Relaxed structures: Cd5Se2Te3

Shear strain was applied to Cd5Se2Te3 between [1-100] and [11-20]. The strain is the decrease of the right angle between them, in hundredths of a radian. Indices refer to the conventional cell of the ordered crystal (R3m). On the cubic axes of the simpler crystal in which Se and Te aren't told apart, [11-20] is of the type <110> and [1-100] is of the type <211>. Only the atoms relaxed in the strained cells.

Cd5Se2Te3 (R3m), relaxed in PBE (VASP):
{"group": "R3m", "cell": {"a": 4.566, "c": 55.853}, "sites": [["Cd", "3a", 0, 0, 0.0016], ["Cd", "3a", 0, 0, 0.203], ["Cd", "3a", 0, 0, 0.3969], ["Cd", "3a", 0, 0, 0.5985], ["Cd", "3a", 0, 0, 0.8001], ["Se", "3a", 0, 0, 0.0496], ["Se", "3a", 0, 0, 0.2511], ["Te", "3a", 0, 0, 0.4482], ["Te", "3a", 0, 0, 0.6497], ["Te", "3a", 0, 0, 0.8512]]}

Cd5Se2Te3 (R3m), relaxed in PBEsol+D3 (SIESTA):
{"group": "R3m", "cell": {"a": 4.416, "c": 53.981}, "sites": [["Cd", "3a", 0, 0, 0.0018], ["Cd", "3a", 0, 0, 0.2036], ["Cd", "3a", 0, 0, 0.3962], ["Cd", "3a", 0, 0, 0.598], ["Cd", "3a", 0, 0, 0.8001], ["Se", "3a", 0, 0, 0.0499], ["Se", "3a", 0, 0, 0.2517], ["Te", "3a", 0, 0, 0.4478], ["Te", "3a", 0, 0, 0.6496], ["Te", "3a", 0, 0, 0.8513]]}

Cd5Se2Te3 (R3m), +1.12% shear strain between [1-100] and [11-20], relaxed in PBE (VASP):
10
Lattice="3.9415 -2.2614 0 -3.9675 -2.3047 0.0012 2.6342 0.0108 -18.6171" pbc="T T T"
Cd 2.607 -4.547 -18.528
Se -1.334 -2.297 -15.844
Cd 1.302 -2.273 -15.064
Te 1.305 -2.282 -12.199
Cd 3.942 -2.255 -11.164
Te 3.942 -2.273 -8.312
Cd -1.331 -2.29 -7.276
Se -1.332 -2.298 -4.592
Cd 1.304 -2.274 -3.808
Te 1.304 -2.28 -0.945

Cd5Se2Te3 (R3m), +1.12% shear strain between [1-100] and [11-20], relaxed in PBEsol+D3 (SIESTA):
10
Lattice="3.8122 -2.1872 0 -3.837 -2.2286 0.0011 2.5476 0.0102 -17.9849" pbc="T T T"
Cd -1.291 -2.214 -17.886
Se -1.288 -2.219 -15.292
Cd 1.261 -2.195 -14.592
Te 1.26 -2.207 -11.81
Cd 3.81 -2.179 -10.783
Te 3.809 -2.201 -8.023
Cd -1.29 -2.215 -7
Se -1.285 -2.22 -4.404
Cd 1.265 -2.196 -3.703
Te 1.262 -2.21 -0.922

Cd5Se2Te3 (R3m), +2.25% shear strain between [1-100] and [11-20], relaxed in PBE (VASP):
10
Lattice="3.9286 -2.2391 0 -3.9804 -2.3271 0.0012 2.6341 0.0256 -18.6171" pbc="T T T"
Cd 2.582 -4.525 -18.528
Se -1.347 -2.308 -15.844
Cd 1.29 -2.26 -15.064
Te 1.291 -2.278 -12.199
Cd 3.928 -2.224 -11.164
Te 3.929 -2.259 -8.312
Cd -1.343 -2.294 -7.276
Se -1.346 -2.311 -4.592
Cd 1.29 -2.264 -3.808
Te 1.292 -2.278 -0.945

Cd5Se2Te3 (R3m), +2.25% shear strain between [1-100] and [11-20], relaxed in PBEsol+D3 (SIESTA):
10
Lattice="3.7997 -2.1656 0 -3.8495 -2.2502 0.0011 2.5476 0.0246 -17.9849" pbc="T T T"
Cd 2.497 -4.381 -17.885
Se -1.301 -2.23 -15.291
Cd 1.248 -2.179 -14.592
Te 1.249 -2.2 -11.81
Cd 3.798 -2.143 -10.783
Te 3.798 -2.195 -8.023
Cd -1.302 -2.224 -7
Se -1.298 -2.232 -4.404
Cd 1.25 -2.181 -3.703
Te 1.249 -2.212 -0.922

Cd5Se2Te3 (R3m), +3.38% shear strain between [1-100] and [11-20], relaxed in PBE (VASP):
10
Lattice="3.9157 -2.2168 0 -3.9933 -2.3494 0.0012 2.6341 0.0405 -18.6171" pbc="T T T"
Cd 2.557 -4.504 -18.528
Se -1.359 -2.319 -15.844
Cd 1.277 -2.247 -15.064
Te 1.278 -2.275 -12.199
Cd 3.914 -2.193 -11.164
Te 3.916 -2.245 -8.312
Cd -1.357 -2.297 -7.276
Se -1.358 -2.325 -4.592
Cd 1.277 -2.254 -3.808
Te 1.28 -2.276 -0.945

Cd5Se2Te3 (R3m), +3.38% shear strain between [1-100] and [11-20], relaxed in PBEsol+D3 (SIESTA):
10
Lattice="3.7872 -2.144 0 -3.8619 -2.2718 0.0011 2.5475 0.0389 -17.9849" pbc="T T T"
Cd -1.312 -2.223 -17.886
Se -1.316 -2.236 -15.292
Cd 1.235 -2.155 -14.591
Te 1.237 -2.194 -11.809
Cd 3.786 -2.108 -10.783
Te 3.785 -2.193 -8.023
Cd -1.315 -2.239 -7.001
Se -1.314 -2.244 -4.405
Cd 1.236 -2.163 -3.702
Te 1.241 -2.217 -0.922
